Monoclinic Ag3SbS2Se2 from first principles

The starting structure is a calculated one from the Open Quantum Materials Database.

Method
r2SCAN: meta-GGA DFT (our DFT code), gave the structure
HSE06: hybrid DFT (VASP), relaxed for itself
PBEsol: plane-wave DFT (our DFT code), relaxed for itself

Computing times, on virtual CPUs of a shared AMD EPYC server
Method | k-points | One run
r2SCAN (our DFT code) | 5×5×5 | 1.7 min on 1 CPU
PBEsol (our DFT code) | 5×5×5 | 68 s on 1 CPU
r2SCAN+D4 (VASP) | 5×5×5 | not given
TPSSh (VASP) | 3×3×3 | not given
HSE06 (VASP) | 3×3×3 | not given
One run is the wall time to compute the 8-atom cell from scratch, at fixed geometry with those k-points, plus any analysis of its bands, orbitals and charges, which differs between methods. Semilocal runs correct the energies, forces and stresses of HSE06 (VASP) for a coarse k-mesh, and a single run's time leaves them out.

Spin-orbit coupling is left out of the properties listed below, though the crystal holds Sb. The formation energy's elemental references include the S8 molecule. The HSE06 k-mesh is coarse, which can put its gap about 0.05 eV off.

Structure
data_Ag3SbS2Se2
_symmetry_space_group_name_H-M 'C2'
_symmetry_Int_Tables_number 5
_cell_length_a 13.09
_cell_length_b 5.904
_cell_length_c 5.965
_cell_angle_alpha 90
_cell_angle_beta 116.65
_cell_angle_gamma 90
loop_
_atom_site_label
_atom_site_fract_x
_atom_site_fract_y
_atom_site_fract_z
S1 0.113 0.7561 0.3663
Se1 0.1319 0.2793 0.8585
Ag1 0 0.0348 0
Ag2 0.2475 0.4989 0.2884
Sb1 0 0.5269 0.5

Ag has 2 S at 2.50 to 2.60 and 2 Se at 2.66 to 2.69 Å; Sb has 2 S at 2.39 and 2 Se at 2.53 Å.

Stability
At 0 K, r2SCAN finds no imaginary vibration at the zone centre.

Properties
Property | r2SCAN | HSE06 | PBEsol
Band gap (eV) | 0.28 | 1.00 | 0.02
Formation energy (eV/atom) | −0.176 | −0.195 | −0.082
Volume per atom (Å³) | 25.75 | 26.20 | 24.79
Bulk modulus (GPa) | n/a | n/a | 39
Shear modulus (GPa) | n/a | n/a | 12
Debye temperature from elasticity (K) | n/a | n/a | 167

The r2SCAN gap is so narrow that the bands may be crossed or inverted.